Computed properties of SnBi2As2S7 (Cm)

This crystal was derived from GeBi4S7 (Cm) by replacing Ge by Sn, then replacing 50% of the Bi by As in an ordered pattern.

Method
Structure relaxed by PBEsol in the program VASP. Also run on that structure: the hybrid HSE06 (VASP) and r2SCAN (GPAW).

Computing times, on virtual CPUs of a shared Intel Xeon server
Method | k-points | One run
PBEsol (VASP) | 7×7×2 | not given
r2SCAN (GPAW) | 7×7×2 | 9.2 min on 8 CPUs
LC-ωPBE (VASP) | 4×4×1 | not given
HSE06 (VASP) | 4×4×1 | not given
One run is the wall time to compute the 12-atom cell from scratch, at fixed geometry with those k-points, plus any analysis of its bands, orbitals and charges, which differs between methods.

Spin-orbit coupling is left out of the properties listed below, though the crystal holds Bi. The formation energy's elemental references include the S8 molecule. A review of the runs doubts the band gap from LC-ωPBE (VASP), as the k-mesh, or the interpolation on it, may be too coarse.

Structure
The crystal is monoclinic (Cm). Its primitive cell in fractional coordinates:
a, b, c = 6.53, 6.53, 11.543 Å; α, β, γ = 101.68°, 101.68°, 33.78°
S 0.9747 0.9747 0.2078
S 0.7509 0.7509 0.3702
S 0.6409 0.6409 0.0429
S 0.4788 0.4788 0.4977
S 0.3535 0.3535 0.949
S 0.2587 0.2587 0.6489
S 0.0238 0.0238 0.7809
Sn 0.1214 0.1214 0.4415
As 0.0023 0.0023 0.9903
As 0.8745 0.8745 0.5563
Bi 0.6837 0.6837 0.8054
Bi 0.3217 0.3217 0.1733

Sn has 6 S at 2.63 to 2.92 Å; Bi has 7 S at 2.66 to 3.22 Å; As has 6 S at 2.37 to 2.86 Å.

Properties
Property | Method and value
Band gap (eV) | PBEsol gives 0.08, HSE06 gives 0.34, r2SCAN gives 0.17
Formation energy (eV/atom) | PBEsol gives −0.270
Volume per atom (Å³) | PBEsol gives 22.29

The PBEsol gap is so narrow that the bands may be crossed or inverted. The machine-learned potential PET-MAD-S 1.6 has no result, as it relaxes the crystal to another structure.